Relaxed structures: Au5Cu

In Au5Cu, every Cu atom was replaced by Li, Ni, Pd or Ag. Each began in the structure of Au5Cu, and the atoms and the lattice relaxed within its symmetry.

Au5Cu (P4/mmm), relaxed in LDA (VASP):
{"group": "P4/mmm", "cell": {"a": 2.835, "c": 11.732}, "sites": [["Au", "1d", 0.5, 0.5, 0.5], ["Au", "2g", 0, 0, 0.3239], ["Au", "2h", 0.5, 0.5, 0.1461], ["Cu", "1a", 0, 0, 0]]}

Au5Cu (P4/mmm), relaxed in SOGGA (VASP):
{"group": "P4/mmm", "cell": {"a": 2.84, "c": 11.772}, "sites": [["Au", "1d", 0.5, 0.5, 0.5], ["Au", "2g", 0, 0, 0.3244], ["Au", "2h", 0.5, 0.5, 0.1473], ["Cu", "1a", 0, 0, 0]]}

Au5Cu (P4/mmm), relaxed in r2SCAN+rVV10 (our DFT code):
{"group": "P4/mmm", "cell": {"a": 2.866, "c": 11.87}, "sites": [["Au", "1d", 0.5, 0.5, 0.5], ["Au", "2g", 0, 0, 0.3238], ["Au", "2h", 0.5, 0.5, 0.1457], ["Cu", "1a", 0, 0, 0]]}

Au5Cu (P4/mmm), relaxed in HSE06 (our DFT code):
{"group": "P4/mmm", "cell": {"a": 2.873, "c": 12.109}, "sites": [["Au", "1d", 0.5, 0.5, 0.5], ["Au", "2g", 0, 0, 0.3251], ["Au", "2h", 0.5, 0.5, 0.1483], ["Cu", "1a", 0, 0, 0]]}

Au5Li (P4/mmm), relaxed in r2SCAN (our DFT code):
{"group": "P4/mmm", "cell": {"a": 2.858, "c": 12.296}, "sites": [["Au", "1d", 0.5, 0.5, 0.5], ["Au", "2g", 0, 0, 0.3271], ["Au", "2h", 0.5, 0.5, 0.1499], ["Li", "1a", 0, 0, 0]]}

Au5Li (P4/mmm), relaxed in PBEsol (our DFT code):
{"group": "P4/mmm", "cell": {"a": 2.84, "c": 12.077}, "sites": [["Au", "1d", 0.5, 0.5, 0.5], ["Au", "2g", 0, 0, 0.3268], ["Au", "2h", 0.5, 0.5, 0.1505], ["Li", "1a", 0, 0, 0]]}

Au5Li (P4/mmm), relaxed in SOGGA (VASP):
{"group": "P4/mmm", "cell": {"a": 2.832, "c": 11.931}, "sites": [["Au", "1d", 0.5, 0.5, 0.5], ["Au", "2g", 0, 0, 0.3264], ["Au", "2h", 0.5, 0.5, 0.1503], ["Li", "1a", 0, 0, 0]]}

Au5Li (P4/mmm), relaxed in r2SCAN+rVV10 (our DFT code):
{"group": "P4/mmm", "cell": {"a": 2.846, "c": 12.16}, "sites": [["Au", "1d", 0.5, 0.5, 0.5], ["Au", "2g", 0, 0, 0.3265], ["Au", "2h", 0.5, 0.5, 0.149], ["Li", "1a", 0, 0, 0]]}

Au5Ni (P4/mmm), relaxed in r2SCAN (our DFT code):
{"group": "P4/mmm", "cell": {"a": 2.914, "c": 11.532}, "sites": [["Au", "1d", 0.5, 0.5, 0.5], ["Au", "2g", 0, 0, 0.3209], ["Au", "2h", 0.5, 0.5, 0.1417], ["Ni", "1a", 0, 0, 0]]}

Au5Ni (P4/mmm), relaxed in LDA (VASP):
{"group": "P4/mmm", "cell": {"a": 2.871, "c": 11.303}, "sites": [["Au", "1d", 0.5, 0.5, 0.5], ["Au", "2g", 0, 0, 0.3212], ["Au", "2h", 0.5, 0.5, 0.1426], ["Ni", "1a", 0, 0, 0]]}

Au5Ni (P4/mmm), relaxed in SOGGA (VASP):
{"group": "P4/mmm", "cell": {"a": 2.873, "c": 11.364}, "sites": [["Au", "1d", 0.5, 0.5, 0.5], ["Au", "2g", 0, 0, 0.3217], ["Au", "2h", 0.5, 0.5, 0.1436], ["Ni", "1a", 0, 0, 0]]}

Au5Ni (P4/mmm), relaxed in r2SCAN+rVV10 (our DFT code):
{"group": "P4/mmm", "cell": {"a": 2.9, "c": 11.455}, "sites": [["Au", "1d", 0.5, 0.5, 0.5], ["Au", "2g", 0, 0, 0.3211], ["Au", "2h", 0.5, 0.5, 0.1421], ["Ni", "1a", 0, 0, 0]]}

Au5Ni (P4/mmm), relaxed in HSE06 (our DFT code):
{"group": "P4/mmm", "cell": {"a": 2.932, "c": 11.404}, "sites": [["Au", "1d", 0.5, 0.5, 0.5], ["Au", "2g", 0, 0, 0.3205], ["Au", "2h", 0.5, 0.5, 0.1418], ["Ni", "1a", 0, 0, 0]]}

Au5Pd (P4/mmm), relaxed in SOGGA (VASP):
{"group": "P4/mmm", "cell": {"a": 2.861, "c": 11.949}, "sites": [["Au", "1d", 0.5, 0.5, 0.5], ["Au", "2g", 0, 0, 0.3292], ["Au", "2h", 0.5, 0.5, 0.1593], ["Pd", "1a", 0, 0, 0]]}

Au5Ag (P4/mmm), relaxed in r2SCAN (our DFT code):
{"group": "P4/mmm", "cell": {"a": 2.898, "c": 12.486}, "sites": [["Ag", "1a", 0, 0, 0], ["Au", "1d", 0.5, 0.5, 0.5], ["Au", "2g", 0, 0, 0.3331], ["Au", "2h", 0.5, 0.5, 0.1652]]}

Au5Ag (P4/mmm), relaxed in PBEsol (our DFT code):
{"group": "P4/mmm", "cell": {"a": 2.875, "c": 12.284}, "sites": [["Ag", "1a", 0, 0, 0], ["Au", "1d", 0.5, 0.5, 0.5], ["Au", "2g", 0, 0, 0.3329], ["Au", "2h", 0.5, 0.5, 0.1652]]}

Au5Ag (P4/mmm), relaxed in SOGGA (VASP):
{"group": "P4/mmm", "cell": {"a": 2.859, "c": 12.213}, "sites": [["Ag", "1a", 0, 0, 0], ["Au", "1d", 0.5, 0.5, 0.5], ["Au", "2g", 0, 0, 0.3329], ["Au", "2h", 0.5, 0.5, 0.1652]]}

Au5Ag (P4/mmm), relaxed in r2SCAN+rVV10 (our DFT code):
{"group": "P4/mmm", "cell": {"a": 2.883, "c": 12.39}, "sites": [["Ag", "1a", 0, 0, 0], ["Au", "1d", 0.5, 0.5, 0.5], ["Au", "2g", 0, 0, 0.333], ["Au", "2h", 0.5, 0.5, 0.1651]]}

Au5Ag (P4/mmm), held on the lattice of Au5Cu, relaxed in r2SCAN (our DFT code):
{"group": "P4/mmm", "cell": {"a": 2.881, "c": 11.949}, "sites": [["Ag", "1a", 0, 0, 0], ["Au", "1d", 0.5, 0.5, 0.5], ["Au", "2g", 0, 0, 0.3325], ["Au", "2h", 0.5, 0.5, 0.1645]]}

Au5Ag (P4/mmm), held on the lattice of Au5Cu, relaxed in PBEsol (our DFT code):
{"group": "P4/mmm", "cell": {"a": 2.854, "c": 11.835}, "sites": [["Ag", "1a", 0, 0, 0], ["Au", "1d", 0.5, 0.5, 0.5], ["Au", "2g", 0, 0, 0.3325], ["Au", "2h", 0.5, 0.5, 0.1644]]}

Au5Ag (P4/mmm), held on the lattice of Au5Cu, relaxed in SOGGA (VASP):
{"group": "P4/mmm", "cell": {"a": 2.84, "c": 11.772}, "sites": [["Ag", "1a", 0, 0, 0], ["Au", "1d", 0.5, 0.5, 0.5], ["Au", "2g", 0, 0, 0.3325], ["Au", "2h", 0.5, 0.5, 0.1644]]}

Au5Ag (P4/mmm), held on the lattice of Au5Cu, relaxed in r2SCAN+rVV10 (our DFT code):
{"group": "P4/mmm", "cell": {"a": 2.866, "c": 11.869}, "sites": [["Ag", "1a", 0, 0, 0], ["Au", "1d", 0.5, 0.5, 0.5], ["Au", "2g", 0, 0, 0.3325], ["Au", "2h", 0.5, 0.5, 0.1644]]}
